Relaxed structures: MoRu

One point defect at a time was put into MoRu: Mo vacancy; Ru-on-Mo antisite; Ru vacancy. The perfect cell has 36 atoms. Its lattice was held, and the atoms relaxed.

A neutral Mo vacancy in MoRu (P-6m2), 36-atom cell, relaxed in PBE (Quantum ESPRESSO):
{"group": "P-6m2", "cell": {"a": 8.301, "c": 8.891}, "sites": [["Mo", "1b", 0, 0, 0.5], ["Mo", "1c", "1/3", "2/3", 0], ["Mo", "1d", "1/3", "2/3", 0.5], ["Mo", "1e", "2/3", "1/3", 0], ["Mo", "1f", "2/3", "1/3", 0.5], ["Mo", "6l", 0.3287, 0.0036, 0], ["Mo", "6m", 0.3327, 0.0011, 0.5], ["Ru", "6n", 0.2207, 0.1103, 0.2496], ["Ru", "6n", 0.2226, 0.4452, 0.2499], ["Ru", "6n", 0.5552, 0.1105, 0.2492]]}

A neutral Ru-on-Mo antisite in MoRu (P-6m2), 36-atom cell, relaxed in PBE (Quantum ESPRESSO):
{"group": "P-6m2", "cell": {"a": 8.301, "c": 8.891}, "sites": [["Mo", "1b", 0, 0, 0.5], ["Mo", "1c", "1/3", "2/3", 0], ["Mo", "1d", "1/3", "2/3", 0.5], ["Mo", "1e", "2/3", "1/3", 0], ["Mo", "1f", "2/3", "1/3", 0.5], ["Mo", "6l", 0.3312, 0.0008, 0], ["Mo", "6m", 0, 0.3332, 0.5], ["Ru", "1a", 0, 0, 0], ["Ru", "6n", 0.2209, 0.1104, 0.248], ["Ru", "6n", 0.2228, 0.4455, 0.2495], ["Ru", "6n", 0.5552, 0.1104, 0.2495]]}
